Relaxed structures: FeTi2O5

One point defect at a time was put into FeTi2O5: O vacancy (next to 2 Fe and 2 Ti); Fe vacancy; O interstitial. The perfect cell has 48 atoms. Its lattice was held, and the atoms relaxed.

FeTi2O5 (Cmcm), spin-polarized, relaxed in r2SCAN:
{"group": "Cmcm", "cell": {"a": 3.75, "b": 9.713, "c": 10.077}, "sites": [["Fe", "4c", 0, 0.1919, 0.25], ["O", "4c", 0, 0.2094, 0.75], ["O", "8f", 0, 0.0462, 0.1132], ["O", "8f", 0, 0.3141, 0.0593], ["Ti", "8f", 0, 0.1352, 0.567]]}

FeTi2O5 (Cmcm), spin-polarized, relaxed in PBEsol:
{"group": "Cmcm", "cell": {"a": 3.753, "b": 9.629, "c": 10.011}, "sites": [["Fe", "4c", 0, 0.1924, 0.25], ["O", "4c", 0, 0.2118, 0.75], ["O", "8f", 0, 0.047, 0.1144], ["O", "8f", 0, 0.3146, 0.0597], ["Ti", "8f", 0, 0.1362, 0.5664]]}

FeTi2O5 (Cmcm), spin-polarized, relaxed in r2SCAN+rVV10:
{"group": "Cmcm", "cell": {"a": 3.744, "b": 9.688, "c": 10.05}, "sites": [["Fe", "4c", 0, 0.1925, 0.25], ["O", "4c", 0, 0.2093, 0.75], ["O", "8f", 0, 0.0465, 0.1136], ["O", "8f", 0, 0.3144, 0.0591], ["Ti", "8f", 0, 0.1353, 0.5669]]}

A neutral O vacancy (next to 2 Fe and 2 Ti) in FeTi2O5 (Cmcm), 48-atom cell, spin-polarized, relaxed in r2SCAN:
{"group": "Amm2", "cell": {"a": 10.077, "b": 11.249, "c": 9.713}, "sites": [["Fe", "2a", 0, 0, 0.5265], ["Fe", "2b", 0.5, 0, 0.1359], ["Fe", "4d", 0, 0.1521, 0.0288], ["Fe", "4e", 0.5, 0.1676, 0.6407], ["O", "2b", 0.5, 0, 0.5439], ["O", "4c", 0.135, 0, 0.3798], ["O", "4c", 0.1963, 0, 0.653], ["O", "4c", 0.3159, 0, 0.0154], ["O", "4c", 0.3679, 0, 0.2886], ["O", "4d", 0, 0.1661, 0.6201], ["O", "4e", 0.5, 0.1699, 0.0393], ["O", "8f", 0.1355, 0.1607, 0.8789], ["O", "8f", 0.1766, 0.1608, 0.1459], ["O", "8f", 0.3039, 0.168, 0.5207], ["O", "8f", 0.3622, 0.1758, 0.7853], ["Ti", "4c", 0.1992, 0, 0.2046], ["Ti", "4c", 0.3133, 0, 0.4741], ["Ti", "8f", 0.1782, 0.1669, 0.6965], ["Ti", "8f", 0.3159, 0.1668, 0.9645]]}

A neutral O vacancy (next to 2 Fe and 2 Ti) in FeTi2O5 (Cmcm), 48-atom cell, spin-polarized, relaxed in PBEsol:
{"group": "Amm2", "cell": {"a": 10.011, "b": 11.258, "c": 9.629}, "sites": [["Fe", "2a", 0, 0, 0.5239], ["Fe", "2b", 0.5, 0, 0.1354], ["Fe", "4d", 0, 0.1605, 0.0294], ["Fe", "4e", 0.5, 0.1675, 0.6392], ["O", "2b", 0.5, 0, 0.5439], ["O", "4c", 0.135, 0, 0.3796], ["O", "4c", 0.1969, 0, 0.6539], ["O", "4c", 0.3134, 0, 0.0153], ["O", "4c", 0.3684, 0, 0.2885], ["O", "4d", 0, 0.1631, 0.6165], ["O", "4e", 0.5, 0.169, 0.0397], ["O", "8f", 0.1338, 0.1612, 0.88], ["O", "8f", 0.1731, 0.1607, 0.1463], ["O", "8f", 0.3032, 0.1685, 0.52], ["O", "8f", 0.3627, 0.1753, 0.7841], ["Ti", "4c", 0.201, 0, 0.2042], ["Ti", "4c", 0.3141, 0, 0.4777], ["Ti", "8f", 0.1788, 0.1672, 0.6969], ["Ti", "8f", 0.316, 0.167, 0.9655]]}

A neutral O vacancy (next to 2 Fe and 2 Ti) in FeTi2O5 (Cmcm), 48-atom cell, spin-polarized, relaxed in r2SCAN+rVV10:
{"group": "Amm2", "cell": {"a": 10.05, "b": 11.232, "c": 9.688}, "sites": [["Fe", "2a", 0, 0, 0.5272], ["Fe", "2b", 0.5, 0, 0.1357], ["Fe", "4d", 0, 0.1505, 0.0297], ["Fe", "4e", 0.5, 0.1676, 0.6403], ["O", "2b", 0.5, 0, 0.5441], ["O", "4c", 0.1345, 0, 0.3801], ["O", "4c", 0.1963, 0, 0.6533], ["O", "4c", 0.3157, 0, 0.0151], ["O", "4c", 0.3679, 0, 0.2883], ["O", "4d", 0, 0.1665, 0.6195], ["O", "4e", 0.5, 0.1698, 0.0394], ["O", "8f", 0.1351, 0.1603, 0.8792], ["O", "8f", 0.1769, 0.1611, 0.146], ["O", "8f", 0.3038, 0.1679, 0.5203], ["O", "8f", 0.3624, 0.1762, 0.7851], ["Ti", "4c", 0.1983, 0, 0.2042], ["Ti", "4c", 0.3133, 0, 0.4738], ["Ti", "8f", 0.1782, 0.1668, 0.6966], ["Ti", "8f", 0.3157, 0.1669, 0.9647]]}

A neutral Fe vacancy in FeTi2O5 (Cmcm), 48-atom cell, spin-polarized, relaxed in r2SCAN:
{"group": "Amm2", "cell": {"a": 10.077, "b": 11.249, "c": 9.713}, "sites": [["Fe", "2b", 0.5, 0, 0.1392], ["Fe", "4d", 0, 0.1638, 0.0253], ["Fe", "4e", 0.5, 0.1628, 0.6424], ["O", "2a", 0, 0, 0.1101], ["O", "2b", 0.5, 0, 0.5554], ["O", "4c", 0.1406, 0, 0.3766], ["O", "4c", 0.1968, 0, 0.6553], ["O", "4c", 0.3206, 0, 0.0138], ["O", "4c", 0.3656, 0, 0.2863], ["O", "4d", 0, 0.1803, 0.6293], ["O", "4e", 0.5, 0.1722, 0.0503], ["O", "8f", 0.1372, 0.1642, 0.8803], ["O", "8f", 0.1927, 0.1647, 0.144], ["O", "8f", 0.3084, 0.1657, 0.5203], ["O", "8f", 0.3638, 0.1718, 0.7868], ["Ti", "4c", 0.1868, 0, 0.2015], ["Ti", "4c", 0.306, 0, 0.4666], ["Ti", "8f", 0.1779, 0.1637, 0.6952], ["Ti", "8f", 0.317, 0.1672, 0.9672]]}

A neutral Fe vacancy in FeTi2O5 (Cmcm), 48-atom cell, spin-polarized, relaxed in PBEsol:
{"group": "Amm2", "cell": {"a": 10.011, "b": 11.258, "c": 9.629}, "sites": [["Fe", "2b", 0.5, 0, 0.1385], ["Fe", "4d", 0, 0.1635, 0.026], ["Fe", "4e", 0.5, 0.1629, 0.642], ["O", "2a", 0, 0, 0.1091], ["O", "2b", 0.5, 0, 0.5566], ["O", "4c", 0.1401, 0, 0.3769], ["O", "4c", 0.1964, 0, 0.6551], ["O", "4c", 0.321, 0, 0.0137], ["O", "4c", 0.3667, 0, 0.2855], ["O", "4d", 0, 0.1812, 0.6281], ["O", "4e", 0.5, 0.1717, 0.0522], ["O", "8f", 0.1364, 0.1637, 0.8808], ["O", "8f", 0.1934, 0.1648, 0.145], ["O", "8f", 0.3088, 0.1658, 0.5193], ["O", "8f", 0.3645, 0.1717, 0.7862], ["Ti", "4c", 0.1871, 0, 0.2006], ["Ti", "4c", 0.306, 0, 0.4673], ["Ti", "8f", 0.1785, 0.1637, 0.6945], ["Ti", "8f", 0.3166, 0.1672, 0.968]]}

A neutral Fe vacancy in FeTi2O5 (Cmcm), 48-atom cell, spin-polarized, relaxed in r2SCAN+rVV10:
{"group": "Amm2", "cell": {"a": 10.05, "b": 11.232, "c": 9.688}, "sites": [["Fe", "2b", 0.5, 0, 0.1392], ["Fe", "4d", 0, 0.1642, 0.0256], ["Fe", "4e", 0.5, 0.1629, 0.6419], ["O", "2a", 0, 0, 0.1106], ["O", "2b", 0.5, 0, 0.5555], ["O", "4c", 0.1397, 0, 0.3773], ["O", "4c", 0.1978, 0, 0.6555], ["O", "4c", 0.3202, 0, 0.0136], ["O", "4c", 0.3656, 0, 0.2863], ["O", "4d", 0, 0.1792, 0.6284], ["O", "4e", 0.5, 0.1719, 0.0507], ["O", "8f", 0.1369, 0.1642, 0.8803], ["O", "8f", 0.1927, 0.1648, 0.1445], ["O", "8f", 0.3087, 0.1659, 0.52], ["O", "8f", 0.3642, 0.172, 0.7866], ["Ti", "4c", 0.1862, 0, 0.2017], ["Ti", "4c", 0.3059, 0, 0.4668], ["Ti", "8f", 0.1779, 0.1637, 0.695], ["Ti", "8f", 0.3169, 0.1671, 0.9671]]}

A neutral O interstitial in FeTi2O5 (Cmcm), 48-atom cell, spin-polarized, relaxed in r2SCAN:
49
Lattice="5.6247 4.8563 0 -5.6247 4.8563 0 0 0 10.0773" pbc="T T T"
O 3.75 6.441 0.317
O -0.004 3.024 0.578
Ti 1.841 3.51 0.649
O 1.879 7.881 0.578
Ti 0.034 8.367 0.649
O -1.875 7.909 0.683
Ti -1.875 3.512 0.764
O 0.172 0.393 1.142
O 1.703 5.249 1.142
O -1.875 5.332 1.202
Fe -0.001 1.825 2.439
Fe 1.876 6.681 2.439
Fe -1.875 6.783 2.54
O -1.875 2.813 2.635
O 1.838 2.77 2.555
O 0.037 7.626 2.555
O 0.021 0.497 3.915
O -1.875 5.357 3.913
O 1.854 5.353 3.915
Ti -1.875 3.581 4.393
Ti 1.86 3.592 4.367
O -1.875 7.968 4.4
Ti 0.015 8.448 4.367
O 0.002 3.11 4.484
O 1.873 7.966 4.484
O -1.875 1.863 5.599
O 1.892 1.853 5.628
O -0.017 6.709 5.628
Ti 0 1.365 5.748
Ti -1.875 6.205 5.696
Ti 1.875 6.222 5.748
O -1.875 4.471 6.214
O 1.9 4.453 6.203
O -0.025 9.309 6.203
O 0.15 2.231 7.532
Fe -1.875 2.989 7.5
O -1.875 7.02 7.539
O 1.725 7.087 7.532
Fe 1.941 3.021 7.597
Fe -0.067 7.878 7.597
O 3.75 6.026 8.214
O -1.875 4.304 9.021
O 1.849 4.369 8.959
O 0.026 9.225 8.959
Ti -0.269 1.297 9.342
Ti 2.144 6.153 9.342
O 1.91 1.809 9.425
O -0.035 6.665 9.425
Ti -1.875 6.106 9.497

A neutral O interstitial in FeTi2O5 (Cmcm), 48-atom cell, spin-polarized, relaxed in PBEsol:
49
Lattice="5.629 4.8146 0 -5.629 4.8146 0 0 0 10.011" pbc="T T T"
O 3.753 6.368 0.321
O -0.004 2.999 0.58
Ti 1.847 3.465 0.634
O 1.881 7.814 0.58
Ti 0.029 8.279 0.634
O -1.876 7.841 0.679
Ti -1.876 3.469 0.765
O 0.173 0.392 1.142
O 1.703 5.207 1.142
O -1.876 5.282 1.21
Fe -0.002 1.814 2.413
Fe 1.878 6.629 2.413
O 1.837 2.719 2.538
Fe -1.876 6.727 2.522
O 0.039 7.534 2.538
O -1.876 2.743 2.632
O 0.02 0.511 3.871
O -1.876 5.321 3.88
O 1.856 5.325 3.871
Ti 1.864 3.567 4.342
Ti 0.013 8.381 4.342
Ti -1.876 3.554 4.374
O -1.876 7.915 4.362
O 0.003 3.103 4.453
O 1.873 7.917 4.453
O -1.876 1.848 5.56
O 1.895 1.837 5.579
O -0.018 6.651 5.579
Ti 0.001 1.375 5.707
Ti -1.876 6.166 5.666
Ti 1.876 6.189 5.707
O -1.876 4.426 6.188
O 1.908 4.417 6.16
O -0.032 9.232 6.16
O 0.156 2.208 7.489
Fe -1.876 2.956 7.458
Fe 1.948 2.997 7.537
O -1.876 6.942 7.508
O 1.72 7.022 7.489
Fe -0.072 7.812 7.537
O 3.753 5.989 8.156
O 1.853 4.331 8.893
O 0.023 9.145 8.893
O -1.876 4.253 8.955
Ti -0.262 1.298 9.286
Ti 2.138 6.112 9.286
O 1.904 1.782 9.375
Ti -1.876 6.055 9.432
O -0.028 6.596 9.375

A neutral O interstitial in FeTi2O5 (Cmcm), 48-atom cell, spin-polarized, relaxed in r2SCAN+rVV10:
49
Lattice="5.6158 4.8442 0 -5.6158 4.8442 0 0 0 10.0503" pbc="T T T"
O 3.744 6.413 0.323
O -0.007 3.016 0.571
Ti 1.837 3.5 0.648
O 1.879 7.86 0.571
Ti 0.035 8.344 0.648
O -1.872 7.894 0.67
Ti -1.872 3.502 0.762
O 0.181 0.393 1.141
O 1.69 5.237 1.141
O -1.872 5.32 1.199
Fe -0.004 1.824 2.431
Fe 1.876 6.668 2.431
O 1.835 2.767 2.548
Fe -1.872 6.769 2.53
O 0.036 7.611 2.548
O -1.872 2.806 2.629
O 0.022 0.5 3.903
O -1.872 5.347 3.9
O 1.85 5.344 3.903
Ti -1.872 3.573 4.385
Ti 1.857 3.584 4.356
O -1.872 7.952 4.392
Ti 0.014 8.428 4.356
O 0.002 3.105 4.475
O 1.87 7.949 4.475
O 1.888 1.847 5.616
O -1.872 1.854 5.581
O -0.016 6.691 5.616
Ti -0.001 1.363 5.733
Ti -1.872 6.191 5.681
Ti 1.873 6.207 5.733
O 1.897 4.44 6.191
O -1.872 4.458 6.202
O -0.025 9.284 6.191
O 0.145 2.231 7.513
Fe -1.872 2.976 7.483
O -1.872 7.004 7.523
O 1.726 7.075 7.513
Fe 1.937 3.012 7.577
Fe -0.065 7.857 7.577
O 3.744 5.998 8.189
O 1.834 4.357 8.932
O 0.038 9.201 8.932
O -1.872 4.291 8.991
Ti -0.267 1.293 9.318
Ti 2.139 6.138 9.318
O 1.902 1.799 9.398
O -0.03 6.643 9.398
Ti -1.872 6.091 9.466
